Relaxed structures: Cd7ZnSe5Te3

In Cd7ZnSe5Te3, one Se atom in 15 (site 3 of 5) was replaced by P, Br or Bi. All runs used one cell of 48 atoms, in which the atoms and the lattice relaxed.

Cd7ZnSe5Te3 (P3m1), relaxed in r2SCAN+rVV10:
{"group": "P3m1", "cell": {"a": 4.378, "c": 28.796}, "sites": [["Cd", "1a", 0, 0, 0.3714], ["Cd", "1a", 0, 0, 0.6281], ["Cd", "1a", 0, 0, 0.8861], ["Cd", "1b", "1/3", "2/3", 0.0066], ["Cd", "1b", "1/3", "2/3", 0.2343], ["Cd", "1b", "1/3", "2/3", 0.5077], ["Cd", "1b", "1/3", "2/3", 0.7491], ["Se", "1a", 0, 0, 0.2054], ["Se", "1a", 0, 0, 0.7199], ["Se", "1a", 0, 0, 0.9774], ["Se", "1b", "1/3", "2/3", 0.0987], ["Se", "1b", "1/3", "2/3", 0.5991], ["Te", "1a", 0, 0, 0.4685], ["Te", "1b", "1/3", "2/3", 0.3321], ["Te", "1b", "1/3", "2/3", 0.8468], ["Zn", "1a", 0, 0, 0.1205]]}

Cd7ZnSe5Te3 (P3m1), relaxed in HISS:
{"group": "P3m1", "cell": {"a": 4.389, "c": 28.814}, "sites": [["Cd", "1a", 0, 0, 0.3714], ["Cd", "1a", 0, 0, 0.628], ["Cd", "1a", 0, 0, 0.8855], ["Cd", "1b", "1/3", "2/3", 0.0062], ["Cd", "1b", "1/3", "2/3", 0.2347], ["Cd", "1b", "1/3", "2/3", 0.5075], ["Cd", "1b", "1/3", "2/3", 0.749], ["Se", "1a", 0, 0, 0.206], ["Se", "1a", 0, 0, 0.7198], ["Se", "1a", 0, 0, 0.977], ["Se", "1b", "1/3", "2/3", 0.0982], ["Se", "1b", "1/3", "2/3", 0.599], ["Te", "1a", 0, 0, 0.4688], ["Te", "1b", "1/3", "2/3", 0.3327], ["Te", "1b", "1/3", "2/3", 0.8469], ["Zn", "1a", 0, 0, 0.1209]]}

P substituting for Se (site 3 of 5) in Cd7ZnSe5Te3 (P3m1), 1 in 15, relaxed in r2SCAN:
{"group": "P31m", "cell": {"a": 7.585, "c": 29.078}, "sites": [["Cd", "1a", 0, 0, 0.3724], ["Cd", "1a", 0, 0, 0.6345], ["Cd", "1a", 0, 0, 0.885], ["Cd", "2b", "1/3", "2/3", 0.3719], ["Cd", "2b", "1/3", "2/3", 0.6301], ["Cd", "2b", "1/3", "2/3", 0.8864], ["Cd", "3c", 0, 0.666, 0.5098], ["Cd", "3c", 0, 0.6667, 0.2339], ["Cd", "3c", 0, 0.6676, 0.0064], ["Cd", "3c", 0, 0.6845, 0.7451], ["P", "1a", 0, 0, 0.7201], ["Se", "1a", 0, 0, 0.2051], ["Se", "1a", 0, 0, 0.9767], ["Se", "2b", "1/3", "2/3", 0.2051], ["Se", "2b", "1/3", "2/3", 0.721], ["Se", "2b", "1/3", "2/3", 0.9776], ["Se", "3c", 0, 0.6668, 0.0984], ["Se", "3c", 0, 0.6673, 0.5992], ["Te", "1a", 0, 0, 0.4686], ["Te", "2b", "1/3", "2/3", 0.4681], ["Te", "3c", 0, 0.6649, 0.8459], ["Te", "3c", 0, 0.6671, 0.3318], ["Zn", "1a", 0, 0, 0.1203], ["Zn", "2b", "1/3", "2/3", 0.1202]]}

P substituting for Se (site 3 of 5) in Cd7ZnSe5Te3 (P3m1), 1 in 15, relaxed in PBEsol:
{"group": "P31m", "cell": {"a": 7.514, "c": 28.812}, "sites": [["Cd", "1a", 0, 0, 0.1154], ["Cd", "1a", 0, 0, 0.3655], ["Cd", "1a", 0, 0, 0.6273], ["Cd", "2b", "1/3", "2/3", 0.1139], ["Cd", "2b", "1/3", "2/3", 0.3699], ["Cd", "2b", "1/3", "2/3", 0.6279], ["Cd", "3c", 0, 0.6658, 0.4902], ["Cd", "3c", 0, 0.6667, 0.7657], ["Cd", "3c", 0, 0.6678, 0.9938], ["Cd", "3c", 0, 0.684, 0.2548], ["P", "1a", 0, 0, 0.2797], ["Se", "1a", 0, 0, 0.0237], ["Se", "1a", 0, 0, 0.7947], ["Se", "2b", "1/3", "2/3", 0.0226], ["Se", "2b", "1/3", "2/3", 0.2789], ["Se", "2b", "1/3", "2/3", 0.7948], ["Se", "3c", 0, 0.6669, 0.9016], ["Se", "3c", 0, 0.6677, 0.4007], ["Te", "1a", 0, 0, 0.5313], ["Te", "2b", "1/3", "2/3", 0.5318], ["Te", "3c", 0, 0.6646, 0.1545], ["Te", "3c", 0, 0.6672, 0.668], ["Zn", "1a", 0, 0, 0.8799], ["Zn", "2b", "1/3", "2/3", 0.8801]]}

P substituting for Se (site 3 of 5) in Cd7ZnSe5Te3 (P3m1), 1 in 15, relaxed in r2SCAN+rVV10:
{"group": "P31m", "cell": {"a": 7.535, "c": 28.951}, "sites": [["Cd", "1a", 0, 0, 0.3726], ["Cd", "1a", 0, 0, 0.6346], ["Cd", "1a", 0, 0, 0.8849], ["Cd", "2b", "1/3", "2/3", 0.372], ["Cd", "2b", "1/3", "2/3", 0.6303], ["Cd", "2b", "1/3", "2/3", 0.8866], ["Cd", "3c", 0, 0.3159, 0.7453], ["Cd", "3c", 0, 0.3321, 0.0065], ["Cd", "3c", 0, 0.3334, 0.2339], ["Cd", "3c", 0, 0.3342, 0.51], ["P", "1a", 0, 0, 0.7202], ["Se", "1a", 0, 0, 0.2049], ["Se", "1a", 0, 0, 0.9765], ["Se", "2b", "1/3", "2/3", 0.2049], ["Se", "2b", "1/3", "2/3", 0.7212], ["Se", "2b", "1/3", "2/3", 0.9776], ["Se", "3c", 0, 0.3325, 0.5993], ["Se", "3c", 0, 0.3331, 0.0984], ["Te", "1a", 0, 0, 0.4685], ["Te", "2b", "1/3", "2/3", 0.468], ["Te", "3c", 0, 0.3328, 0.3315], ["Te", "3c", 0, 0.3355, 0.8456], ["Zn", "1a", 0, 0, 0.1201], ["Zn", "2b", "1/3", "2/3", 0.12]]}

P substituting for Se (site 3 of 5) in Cd7ZnSe5Te3 (P3m1), 1 in 15, relaxed in HSE06:
{"group": "P31m", "cell": {"a": 7.604, "c": 29.101}, "sites": [["Cd", "1a", 0, 0, 0.1147], ["Cd", "1a", 0, 0, 0.3662], ["Cd", "1a", 0, 0, 0.6276], ["Cd", "2b", "1/3", "2/3", 0.1139], ["Cd", "2b", "1/3", "2/3", 0.3706], ["Cd", "2b", "1/3", "2/3", 0.6279], ["Cd", "3c", 0, 0.316, 0.2553], ["Cd", "3c", 0, 0.3328, 0.9936], ["Cd", "3c", 0, 0.3333, 0.7652], ["Cd", "3c", 0, 0.3338, 0.4907], ["P", "1a", 0, 0, 0.2802], ["Se", "1a", 0, 0, 0.0234], ["Se", "1a", 0, 0, 0.7942], ["Se", "2b", "1/3", "2/3", 0.0229], ["Se", "2b", "1/3", "2/3", 0.2793], ["Se", "2b", "1/3", "2/3", 0.7942], ["Se", "3c", 0, 0.3328, 0.401], ["Se", "3c", 0, 0.3332, 0.9018], ["Te", "1a", 0, 0, 0.5313], ["Te", "2b", "1/3", "2/3", 0.5315], ["Te", "3c", 0, 0.3331, 0.6675], ["Te", "3c", 0, 0.3346, 0.1545], ["Zn", "1a", 0, 0, 0.8792], ["Zn", "2b", "1/3", "2/3", 0.8792]]}

Br substituting for Se (site 3 of 5) in Cd7ZnSe5Te3 (P3m1), 1 in 15, relaxed in r2SCAN:
{"group": "P31m", "cell": {"a": 7.682, "c": 28.929}, "sites": [["Br", "1a", 0, 0, 0.2801], ["Cd", "1a", 0, 0, 0.1116], ["Cd", "1a", 0, 0, 0.3824], ["Cd", "1a", 0, 0, 0.6298], ["Cd", "2b", "1/3", "2/3", 0.1117], ["Cd", "2b", "1/3", "2/3", 0.3751], ["Cd", "2b", "1/3", "2/3", 0.6304], ["Cd", "3c", 0, 0.6393, 0.2476], ["Cd", "3c", 0, 0.6656, 0.4943], ["Cd", "3c", 0, 0.6664, 0.9918], ["Cd", "3c", 0, 0.6668, 0.7668], ["Se", "1a", 0, 0, 0.0212], ["Se", "1a", 0, 0, 0.7939], ["Se", "2b", "1/3", "2/3", 0.0212], ["Se", "2b", "1/3", "2/3", 0.2818], ["Se", "2b", "1/3", "2/3", 0.7939], ["Se", "3c", 0, 0.6647, 0.4015], ["Se", "3c", 0, 0.6667, 0.9002], ["Te", "1a", 0, 0, 0.5313], ["Te", "2b", "1/3", "2/3", 0.532], ["Te", "3c", 0, 0.6671, 0.6678], ["Te", "3c", 0, 0.6673, 0.1514], ["Zn", "1a", 0, 0, 0.8792], ["Zn", "2b", "1/3", "2/3", 0.8792]]}

Br substituting for Se (site 3 of 5) in Cd7ZnSe5Te3 (P3m1), 1 in 15, relaxed in PBEsol:
{"group": "P31m", "cell": {"a": 7.613, "c": 28.632}, "sites": [["Br", "1a", 0, 0, 0.2799], ["Cd", "1a", 0, 0, 0.1115], ["Cd", "1a", 0, 0, 0.382], ["Cd", "1a", 0, 0, 0.6299], ["Cd", "2b", "1/3", "2/3", 0.1118], ["Cd", "2b", "1/3", "2/3", 0.3752], ["Cd", "2b", "1/3", "2/3", 0.6303], ["Cd", "3c", 0, 0.6407, 0.2476], ["Cd", "3c", 0, 0.6658, 0.4944], ["Cd", "3c", 0, 0.6664, 0.992], ["Cd", "3c", 0, 0.6667, 0.7668], ["Se", "1a", 0, 0, 0.0211], ["Se", "1a", 0, 0, 0.7938], ["Se", "2b", "1/3", "2/3", 0.0211], ["Se", "2b", "1/3", "2/3", 0.2817], ["Se", "2b", "1/3", "2/3", 0.7938], ["Se", "3c", 0, 0.6647, 0.4015], ["Se", "3c", 0, 0.6667, 0.9], ["Te", "1a", 0, 0, 0.5315], ["Te", "2b", "1/3", "2/3", 0.532], ["Te", "3c", 0, 0.667, 0.6677], ["Te", "3c", 0, 0.6674, 0.1514], ["Zn", "1a", 0, 0, 0.8797], ["Zn", "2b", "1/3", "2/3", 0.8797]]}

Br substituting for Se (site 3 of 5) in Cd7ZnSe5Te3 (P3m1), 1 in 15, relaxed in r2SCAN+rVV10:
{"group": "P31m", "cell": {"a": 7.632, "c": 28.797}, "sites": [["Br", "1a", 0, 0, 0.2803], ["Cd", "1a", 0, 0, 0.1113], ["Cd", "1a", 0, 0, 0.3819], ["Cd", "1a", 0, 0, 0.6295], ["Cd", "2b", "1/3", "2/3", 0.1118], ["Cd", "2b", "1/3", "2/3", 0.3751], ["Cd", "2b", "1/3", "2/3", 0.6302], ["Cd", "3c", 0, 0.6407, 0.2479], ["Cd", "3c", 0, 0.6656, 0.494], ["Cd", "3c", 0, 0.6662, 0.9918], ["Cd", "3c", 0, 0.6668, 0.7667], ["Se", "1a", 0, 0, 0.021], ["Se", "1a", 0, 0, 0.7941], ["Se", "2b", "1/3", "2/3", 0.0213], ["Se", "2b", "1/3", "2/3", 0.2819], ["Se", "2b", "1/3", "2/3", 0.794], ["Se", "3c", 0, 0.6647, 0.4015], ["Se", "3c", 0, 0.6666, 0.9001], ["Te", "1a", 0, 0, 0.5314], ["Te", "2b", "1/3", "2/3", 0.5321], ["Te", "3c", 0, 0.6672, 0.6679], ["Te", "3c", 0, 0.6678, 0.1517], ["Zn", "1a", 0, 0, 0.8794], ["Zn", "2b", "1/3", "2/3", 0.8794]]}

Br substituting for Se (site 3 of 5) in Cd7ZnSe5Te3 (P3m1), 1 in 15, relaxed in HSE06:
{"group": "P31m", "cell": {"a": 7.686, "c": 29.101}, "sites": [["Br", "1a", 0, 0, 0.2806], ["Cd", "1a", 0, 0, 0.1121], ["Cd", "1a", 0, 0, 0.382], ["Cd", "1a", 0, 0, 0.6297], ["Cd", "2b", "1/3", "2/3", 0.1117], ["Cd", "2b", "1/3", "2/3", 0.3754], ["Cd", "2b", "1/3", "2/3", 0.63], ["Cd", "3c", 0, 0.6368, 0.2472], ["Cd", "3c", 0, 0.6659, 0.4948], ["Cd", "3c", 0, 0.6667, 0.7656], ["Cd", "3c", 0, 0.6668, 0.9921], ["Se", "1a", 0, 0, 0.0216], ["Se", "1a", 0, 0, 0.7934], ["Se", "2b", "1/3", "2/3", 0.0213], ["Se", "2b", "1/3", "2/3", 0.2823], ["Se", "2b", "1/3", "2/3", 0.7934], ["Se", "3c", 0, 0.6651, 0.4027], ["Se", "3c", 0, 0.6668, 0.9007], ["Te", "1a", 0, 0, 0.5321], ["Te", "2b", "1/3", "2/3", 0.5326], ["Te", "3c", 0, 0.6667, 0.1511], ["Te", "3c", 0, 0.6669, 0.6676], ["Zn", "1a", 0, 0, 0.8784], ["Zn", "2b", "1/3", "2/3", 0.8784]]}

Bi substituting for Se (site 3 of 5) in Cd7ZnSe5Te3 (P3m1), 1 in 15, spin-polarized, relaxed in r2SCAN:
{"group": "P31m", "cell": {"a": 7.64, "c": 29.177}, "sites": [["Bi", "1a", 0, 0, 0.2806], ["Cd", "1a", 0, 0, 0.1148], ["Cd", "1a", 0, 0, 0.3768], ["Cd", "1a", 0, 0, 0.6281], ["Cd", "2b", "1/3", "2/3", 0.1095], ["Cd", "2b", "1/3", "2/3", 0.3734], ["Cd", "2b", "1/3", "2/3", 0.6309], ["Cd", "3c", 0, 0.6499, 0.2479], ["Cd", "3c", 0, 0.6623, 0.4945], ["Cd", "3c", 0, 0.6669, 0.7662], ["Cd", "3c", 0, 0.6701, 0.9918], ["Se", "1a", 0, 0, 0.0229], ["Se", "1a", 0, 0, 0.7944], ["Se", "2b", "1/3", "2/3", 0.0192], ["Se", "2b", "1/3", "2/3", 0.2811], ["Se", "2b", "1/3", "2/3", 0.7945], ["Se", "3c", 0, 0.6614, 0.4044], ["Se", "3c", 0, 0.6675, 0.9004], ["Te", "1a", 0, 0, 0.5319], ["Te", "2b", "1/3", "2/3", 0.5347], ["Te", "3c", 0, 0.6604, 0.1501], ["Te", "3c", 0, 0.669, 0.6689], ["Zn", "1a", 0, 0, 0.8785], ["Zn", "2b", "1/3", "2/3", 0.8787]]}

Bi substituting for Se (site 3 of 5) in Cd7ZnSe5Te3 (P3m1), 1 in 15, spin-polarized, relaxed in PBEsol:
{"group": "P31m", "cell": {"a": 7.567, "c": 28.914}, "sites": [["Bi", "1a", 0, 0, 0.2798], ["Cd", "1a", 0, 0, 0.1156], ["Cd", "1a", 0, 0, 0.3761], ["Cd", "1a", 0, 0, 0.6278], ["Cd", "2b", "1/3", "2/3", 0.1095], ["Cd", "2b", "1/3", "2/3", 0.3732], ["Cd", "2b", "1/3", "2/3", 0.6308], ["Cd", "3c", 0, 0.6492, 0.248], ["Cd", "3c", 0, 0.662, 0.4942], ["Cd", "3c", 0, 0.6668, 0.7661], ["Cd", "3c", 0, 0.6708, 0.9921], ["Se", "1a", 0, 0, 0.0235], ["Se", "1a", 0, 0, 0.7943], ["Se", "2b", "1/3", "2/3", 0.0191], ["Se", "2b", "1/3", "2/3", 0.2811], ["Se", "2b", "1/3", "2/3", 0.7944], ["Se", "3c", 0, 0.662, 0.4043], ["Se", "3c", 0, 0.6675, 0.9004], ["Te", "1a", 0, 0, 0.5318], ["Te", "2b", "1/3", "2/3", 0.5348], ["Te", "3c", 0, 0.6596, 0.1504], ["Te", "3c", 0, 0.6693, 0.6688], ["Zn", "1a", 0, 0, 0.8789], ["Zn", "2b", "1/3", "2/3", 0.8792]]}

Bi substituting for Se (site 3 of 5) in Cd7ZnSe5Te3 (P3m1), 1 in 15, spin-polarized, relaxed in r2SCAN+rVV10:
{"group": "P31m", "cell": {"a": 7.588, "c": 29.054}, "sites": [["Bi", "1a", 0, 0, 0.2804], ["Cd", "1a", 0, 0, 0.1152], ["Cd", "1a", 0, 0, 0.3766], ["Cd", "1a", 0, 0, 0.6276], ["Cd", "2b", "1/3", "2/3", 0.1091], ["Cd", "2b", "1/3", "2/3", 0.3731], ["Cd", "2b", "1/3", "2/3", 0.631], ["Cd", "3c", 0, 0.6498, 0.2478], ["Cd", "3c", 0, 0.6616, 0.4942], ["Cd", "3c", 0, 0.6669, 0.7663], ["Cd", "3c", 0, 0.6709, 0.9918], ["Se", "1a", 0, 0, 0.0234], ["Se", "1a", 0, 0, 0.7946], ["Se", "2b", "1/3", "2/3", 0.0189], ["Se", "2b", "1/3", "2/3", 0.2811], ["Se", "2b", "1/3", "2/3", 0.7947], ["Se", "3c", 0, 0.6613, 0.4043], ["Se", "3c", 0, 0.6676, 0.9004], ["Te", "1a", 0, 0, 0.5318], ["Te", "2b", "1/3", "2/3", 0.535], ["Te", "3c", 0, 0.6596, 0.1503], ["Te", "3c", 0, 0.6696, 0.6692], ["Zn", "1a", 0, 0, 0.8787], ["Zn", "2b", "1/3", "2/3", 0.8791]]}
